Relaxed structures: TiSiC2

A uniaxial stress strained TiSiC2 along [1-100]. Positive strain is tensile. Indices refer to the conventional cell of the ordered crystal (P63mc). The atoms and the rest of the lattice relaxed, so that the only stress is the imposed one.

TiSiC2 (P63mc), -1.5% uniaxial strain along [1-100], relaxed in PBE (VASP):
{"group": "Cmc2_1", "cell": {"a": 3.248, "b": 5.522, "c": 10.474}, "sites": [["C", "4a", 0, 0.0002, 0.0107], ["C", "4a", 0, 0.3362, 0.7426], ["Si", "4a", 0, 0.3344, 0.5624], ["Ti", "4a", 0, 0.0005, 0.8082]]}

TiSiC2 (P63mc), -3% uniaxial strain along [1-100], relaxed in PBE (VASP):
{"group": "Cmc2_1", "cell": {"a": 3.262, "b": 5.438, "c": 10.521}, "sites": [["C", "4a", 0, 0.0007, 0.0105], ["C", "4a", 0, 0.3393, 0.742], ["Si", "4a", 0, 0.3355, 0.5625], ["Ti", "4a", 0, 0.001, 0.809]]}

TiSiC2 (P63mc), -4.5% uniaxial strain along [1-100], relaxed in PBE (VASP):
{"group": "Cmc2_1", "cell": {"a": 3.278, "b": 5.354, "c": 10.559}, "sites": [["C", "4a", 0, 0.0015, 0.0104], ["C", "4a", 0, 0.3428, 0.7414], ["Si", "4a", 0, 0.3366, 0.5626], ["Ti", "4a", 0, 0.0015, 0.8096]]}

TiSiC2 (P63mc), -4.5% uniaxial strain along [1-100], other dimensions held, relaxed in PBE (VASP):
{"group": "Cmc2_1", "cell": {"a": 3.237, "b": 5.354, "c": 10.422}, "sites": [["C", "4a", 0, 0.0011, 0.0106], ["C", "4a", 0, 0.3412, 0.7417], ["Si", "4a", 0, 0.3363, 0.5622], ["Ti", "4a", 0, 0.0015, 0.8095]]}
